Monoclinic HfNb7N8 from first principles

This crystal was modelled from ZrNb7N8 (P2/m; itself made from NbN by substitution) by replacing Zr by Hf.

How was it computed?
Quantum ESPRESSO relaxed the cell in PBEsol, with GBRV 1.5 ultrasoft PBEsol pseudopotentials, cutoffs of 50 Ry for the orbitals and 400 Ry for the density, and Gaussian smearing of 0.1 eV. A copy was also relaxed with the machine-learned potential PET-OMat-S.

Computing times, on virtual CPUs of a shared server
Method | k-points | One run
PBEsol (Quantum ESPRESSO) | 6×10×3 | 3.3 min on 16 CPUs
PET-OMat-S | n/a | under 1 s on 1 CPU
One run is the wall time to compute the 16-atom cell from scratch, at fixed geometry with those k-points, plus any analysis of its bands, orbitals and charges, which differs between methods.

A machine-learned potential finds that this structure, once disturbed, distorts and gains at least 36 meV per atom. The density of states is a broadened average over interpolated bands, and can be 20% or more from the value at the Fermi level itself.

Where are the atoms?
The crystal is monoclinic (P2/m). Its primitive cell in extended XYZ format, in Å:
16
Lattice="5.4049 0 0.018 0 3.098 0 -1.7674 0 10.1426" pbc="T T T"
N 1.889 0 8.906
N -0.907 1.549 8.827
N 4.544 1.549 1.333
N 1.749 0 1.255
N -0.021 0 3.775
N 2.775 1.549 3.863
N 0.862 1.549 6.297
N 3.658 0 6.385
Hf 0 0 0
Nb 2.702 1.549 0.009
Nb 1.011 1.549 2.618
Nb 3.511 0 2.495
Nb 1.819 0 5.08
Nb -0.884 1.549 5.071
Nb 2.626 1.549 7.543
Nb 0.127 0 7.665

What does the calculation predict?
Property | Method and value
Formation energy (eV/atom) | PBEsol gives −1.311, PET-OMat-S gives −1.053
Volume per atom (Å³) | PBEsol gives 10.62, PET-OMat-S gives 11.17
Bulk modulus (GPa) | PET-OMat-S gives 278
Density of states within 0.4 eV of E_F (states/eV per atom) | PBEsol gives 0.40

It has no band gap in PBEsol, and the states at the Fermi level are mainly Nb d.

What is known of its stability?
At 0 K, PET-OMat-S finds it unstable, with imaginary vibration at the zone centre (down to 169i cm⁻¹).